Relaxed structures: HInO2

In HInO2, one O atom in 16 (4-fold site) was replaced by F or P. All runs used one cell of 32 atoms, in which the atoms and the lattice relaxed.

F substituting for O (4-fold site) in HInO2 (Pmn21), 1 in 16, relaxed in PBE (doubtful):
32
Lattice="0 4.7261 5.4544 0 -4.6539 5.3922 6.7473 4.69 0.0311" pbc="T T T"
O 0 -0.014 2.058
H 3.304 3.773 2.576
H 0 -0.874 2.668
In 1.789 1.21 2.657
In 5.071 1.341 2.695
O 0 -2.178 3.417
O 3.359 2.462 3.448
F 0 2.466 3.518
O 1.681 0.117 4.647
O 5.09 0.105 4.66
O 1.657 4.795 4.692
O 5.066 4.807 4.678
H 1.678 0.934 5.265
H 5.071 0.931 5.27
H 1.677 5.621 5.301
H 5.07 5.624 5.297
In 0 -1.268 5.4
In 3.371 -1.275 5.377
In 3.376 3.415 5.408
In 0 3.532 5.584
O 1.679 -2.426 6.151
O 1.667 2.299 6.153
O 5.069 2.264 6.182
O 5.081 6.989 6.184
O 3.309 -0.054 7.351
O 0 0.013 7.351
O 3.438 4.636 7.382
H 0 -0.75 7.978
H 3.443 3.809 7.999
In 4.958 1.246 8.081
In 1.676 1.377 8.119
O 3.389 2.498 8.871

F substituting for O (4-fold site) in HInO2 (Pmn21), 1 in 16, relaxed in r2SCAN:
32
Lattice="0 4.6715 5.3713 0 -4.6087 5.3174 6.6598 4.6401 0.0269" pbc="T T T"
O 0 -0.015 2.02
H 3.259 3.737 2.53
H 0 -0.861 2.622
In 1.76 1.198 2.621
In 5.004 1.324 2.656
O 0 -2.168 3.378
O 3.314 2.426 3.407
F 0 2.415 3.483
O 1.657 0.11 4.575
O 5.024 0.096 4.582
O 1.636 4.736 4.609
O 5.002 4.75 4.602
H 1.657 0.917 5.187
H 5.007 0.912 5.185
H 1.653 5.552 5.212
H 5.003 5.557 5.214
In 0 -1.255 5.323
In 3.324 -1.262 5.302
In 3.336 3.378 5.329
In 0 3.487 5.493
O 1.654 -2.395 6.076
O 5.006 2.246 6.103
O 1.647 2.279 6.071
O 5.013 6.919 6.098
O 3.266 -0.056 7.237
O 0 0.006 7.237
O 3.394 4.584 7.263
H 0 -0.747 7.857
H 3.401 3.768 7.874
In 4.9 1.229 7.966
In 1.656 1.355 8.001
O 3.345 2.457 8.751

P substituting for O (4-fold site) in HInO2 (Pmn21), 1 in 16, spin-polarized, relaxed in PBE (doubtful):
32
Lattice="0 4.8502 5.5872 0 -4.692 5.4506 6.7929 4.7711 0.0683" pbc="T T T"
O 0 -0.1 2.023
H 0 -0.903 2.665
In 1.882 1.268 2.651
H 3.363 3.885 2.662
In 5.109 1.409 2.784
O 0 -2.246 3.506
O 3.455 2.546 3.52
P 0 2.488 3.634
O 1.716 0.065 4.786
O 5.035 0.176 4.766
O 1.758 4.947 4.834
O 5.076 4.836 4.854
In 3.412 -1.276 5.422
H 1.714 0.879 5.375
H 5 1.011 5.354
H 5.079 5.65 5.443
H 1.793 5.782 5.422
In 0 -1.294 5.464
In 3.381 3.495 5.49
In 0 3.659 5.798
O 1.726 -2.411 6.171
O 5.067 2.36 6.239
O 1.742 2.417 6.355
O 5.051 7.188 6.424
O 0 0.216 7.406
O 3.327 0.035 7.518
O 3.466 4.806 7.587
H 0 -0.546 8.054
In 4.911 1.347 8.169
H 3.43 3.964 8.181
In 1.684 1.488 8.303
O 3.338 2.625 9.039

P substituting for O (4-fold site) in HInO2 (Pmn21), 1 in 16, spin-polarized, relaxed in r2SCAN:
32
Lattice="0 4.8017 5.5021 0 -4.6378 5.3612 6.7106 4.7197 0.0704" pbc="T T T"
O 0 -0.091 2.006
H 0 -0.889 2.635
In 1.86 1.245 2.616
H 3.309 3.837 2.609
In 5.049 1.385 2.745
O 0 -2.236 3.465
O 3.412 2.501 3.483
P 0 2.481 3.579
O 1.7 0.067 4.691
O 4.97 0.185 4.69
O 5.011 4.787 4.761
O 1.741 4.904 4.761
In 3.373 -1.256 5.339
H 1.696 0.87 5.275
H 4.932 1.012 5.268
H 5.015 5.589 5.345
H 1.779 5.732 5.338
In 0 -1.274 5.383
In 3.337 3.464 5.41
In 0 3.633 5.715
O 1.706 -2.372 6.085
O 5.005 2.348 6.156
O 1.719 2.417 6.281
O 4.992 7.137 6.351
O 0 0.219 7.253
O 3.277 0.031 7.385
O 3.434 4.751 7.455
H 0 -0.534 7.895
In 4.851 1.327 8.048
H 3.401 3.919 8.041
In 1.662 1.467 8.176
O 3.299 2.583 8.915
